Relaxed structures: AuCuAl4

Films of AuCuAl4 with (110) faces were cut to different thicknesses. Each has the bulk's composition, and bare surfaces. Indices refer to the conventional cell of the ordered crystal (Cmme). On the tetragonal axes of the simpler crystal in which Cu and Au aren't told apart, (110) is of the type {112}. The in-plane lattice was held at the bulk's, and all atoms relaxed.

The (110) surface of AuCuAl4 (Cmme), 4.4 Å film, relaxed in PBEsol:
12
Lattice="8.6714 0 0 0 4.9962 0 0 0 16.5931" pbc="T T F"
Al 2.07 4.437 6.895
Au 4.261 3.107 7.001
Al 8.041 0.476 7.134
Al 5.092 0.56 7.06
Cu 0.101 3.005 7.257
Al 2.152 1.78 8.222
Al 6.519 2.891 8.371
Cu 8.57 1.666 9.336
Al 3.58 4.111 9.533
Al 0.63 4.194 9.459
Au 4.41 1.563 9.593
Al 6.601 0.234 9.698

The (110) surface of AuCuAl4 (Cmme), 6.6 Å film, relaxed in PBEsol:
18
Lattice="8.6714 0 0 0 4.9962 0 0 0 18.8012" pbc="T T F"
Al 2.035 4.256 6.801
Au 4.324 3.118 6.99
Al 5.2 0.509 7.167
Al 8.021 0.388 7.31
Cu 0.016 2.949 7.322
Al 2.113 1.651 7.888
Al 6.541 3.027 8.615
Au 4.353 1.67 9.401
Cu 8.64 1.67 9.401
Al 0.806 4.168 9.401
Al 3.485 4.168 9.401
Al 6.541 0.313 10.187
Al 2.113 1.689 10.913
Cu 0.016 0.392 11.479
Al 8.021 2.953 11.491
Al 5.2 2.831 11.634
Au 4.324 0.222 11.811
Al 2.035 4.08 12

The (110) surface of AuCuAl4 (Cmme), 8.8 Å film, relaxed in PBEsol:
24
Lattice="8.6714 0 0 0 4.9962 0 0 0 21.0094" pbc="T T F"
Al 2.037 4.19 6.887
Au 4.354 3.154 7.046
Al 5.371 0.466 7.149
Al 8.093 0.345 7.35
Cu 0.04 2.911 7.428
Al 2.125 1.608 7.836
Al 6.574 3.012 8.673
Au 4.384 1.616 9.301
Cu 0.007 1.617 9.454
Al 0.813 4.106 9.535
Al 3.49 4.112 9.45
Al 6.574 0.309 10.143
Al 2.097 1.701 10.866
Al 7.859 2.899 11.474
Cu 8.664 0.393 11.555
Al 5.181 2.894 11.559
Au 4.288 0.394 11.709
Al 2.097 3.993 12.337
Al 6.546 0.402 13.174
Cu 8.631 4.095 13.581
Al 0.578 1.664 13.659
Al 3.3 1.544 13.86
Au 4.317 3.852 13.964
Al 6.634 2.816 14.123

The (110) surface of AuCuAl4 (Cmme), 11.0 Å film, relaxed in PBEsol:
30
Lattice="8.6714 0 0 0 4.9962 0 0 0 23.2175" pbc="T T F"
Al 2 4.195 6.917
Al 5.205 0.555 7.047
Au 4.347 3.148 6.969
Al 7.977 0.327 7.432
Cu 0.02 2.884 7.458
Al 2.104 1.606 7.886
Al 6.558 2.98 8.65
Au 4.372 1.692 9.322
Al 3.498 4.16 9.349
Cu 8.669 1.597 9.52
Al 0.789 4.079 9.564
Al 6.583 0.271 10.105
Al 2.08 1.683 10.914
Au 4.297 0.34 11.609
Cu 8.646 0.34 11.609
Al 5.253 2.838 11.609
Al 7.887 2.838 11.609
Al 2.08 3.992 12.303
Al 6.583 0.408 13.113
Al 0.789 1.596 13.653
Cu 8.669 4.079 13.698
Al 3.498 1.515 13.869
Au 4.372 3.983 13.895
Al 6.558 2.695 14.567
Al 2.104 4.07 15.331
Al 7.977 0.352 15.786
Cu 0.02 2.792 15.76
Al 5.205 0.125 16.171
Au 4.347 2.527 16.249
Al 2 1.48 16.3
